Magnetic moments of BaMnNiF7 (C2)

The starting structure is that of BaCuFeF7 (C2), with Cu replaced by Mn, and Fe replaced by Ni.

Method
VASP relaxed the atoms and the lattice in PBE+U, with PBE PAW potentials (F, Mn_pv, Ni_pv, Ba_sv_GW), a 520 eV cutoff, Gaussian smearing of 0.05 eV, U = 3.9 eV on Mn d, U = 6.2 eV on Ni d and 3×3×5 k-points along the computed cell's own vectors. r2SCAN was run once at that geometry, with no U, from the same starting spins. The spins are collinear and spin–orbit coupling is left out, so no moment has an orbital part. An atom's moment is the part within a sphere round it, so the atoms' moments needn't add up to the cell's. In a test, such moments on V to Ni lay typically 0.2 to 0.4 μB from measured ordered moments. In a test, a search of spin orders like the one below ended with antiparallel spins for three in four known antiferromagnets, and with parallel ones for seven in eight ferromagnets.

Computing times, on virtual CPUs of a shared server
Method | k-points | Work | Runs | Total CPU time
PBE+U (VASP) | 3×3×5 | 1 cell of 20 atoms, relaxed | 12 | 11 h
r2SCAN (VASP) | 3×3×5 | 1 cell of 20 atoms, fixed geometry | 1 | 98 min
A total includes any relaxation, mostly from another method's geometry, and further runs for band edges, spin states, other properties or references, whose cells and meshes can differ.

The PBE+U formation energy is against the pure elements, each relaxed by the same method but with no U on Mn or Ni. It includes the fitted corrections of Wang et al. (2021) that the Materials Project uses: −0.462 eV for each F, −1.668 eV for each Mn and −2.541 eV for each Ni. In a test on known compounds, such values lay typically 0.05 eV per atom from measured enthalpies, and over 0.18 in one case of ten. It doesn't show whether the crystal is stable against other compounds.

Results
Net spin moment of the 20-atom cell: PBE+U gives 4.00 μB, r2SCAN gives 4.00 μB
Formation energy: PBE+U gives −3.087 eV/atom
Volume: PBE+U gives 13.71 Å³ per atom

In PBE+U the state given has antiparallel spins that don't cancel, and a gap at the computed k-points. Its spins started with sizes of 5 μB on Mn and 1 μB on Ni. The crystal was first relaxed from a start with parallel spins, and two other patterns of signs were then tried at that geometry. The lower lay 4 meV per atom of Mn or Ni below the first state, so it was relaxed in its turn and is the one given. The first had parallel spins, with a net moment of 12.00 μB for this cell. So small a difference leaves the true order open. The relaxation kept the symmetry of the atoms and their starting spins. Any distortions of under 0.02 Å were then averaged out.

Structure
The crystal is monoclinic (C2). Its 20-atom cell in extended XYZ format, in Å:
20
Lattice="5.414 -4.9581 0.0492 5.414 4.9581 0.0492 -2.702 0 5.082" pbc="T T T"
F 6.146 -0.387 1.422
F 1.98 -0.387 3.758
F 3.459 0.393 1.202
F 4.667 0.393 3.978
F 1.487 2.24 2.405
F 6.639 2.24 2.776
F 8.114 -2.191 0.157
F 0.012 -2.191 5.023
F 8.716 0.447 1.416
F -0.59 0.447 3.765
F 0.698 -0.549 1.273
F 7.428 -0.549 3.907
F 4.063 3.082 2.59
F 5.414 -3.048 0.049
Mn 7.791 -1.092 1.942
Mn 0.335 -1.092 3.239
Ni 1.699 1.051 0.633
Ni 6.427 1.051 4.548
Ba 4.063 -1.72 2.59
Ba 5.414 1.863 0.049

Spin moments in μB, in the same order of atoms:
PBE+U: 0.00 0.00 −0.03 −0.03 −0.03 −0.03 0.02 0.02 −0.02 −0.02 0.03 0.03 −0.01 −0.04 3.82 3.82 −1.84 −1.84 0.00 0.00
r2SCAN: 0.02 0.02 −0.04 −0.04 −0.03 −0.03 0.02 0.02 −0.02 −0.02 0.03 0.03 0.00 −0.07 3.75 3.75 −1.77 −1.77 0.00 0.00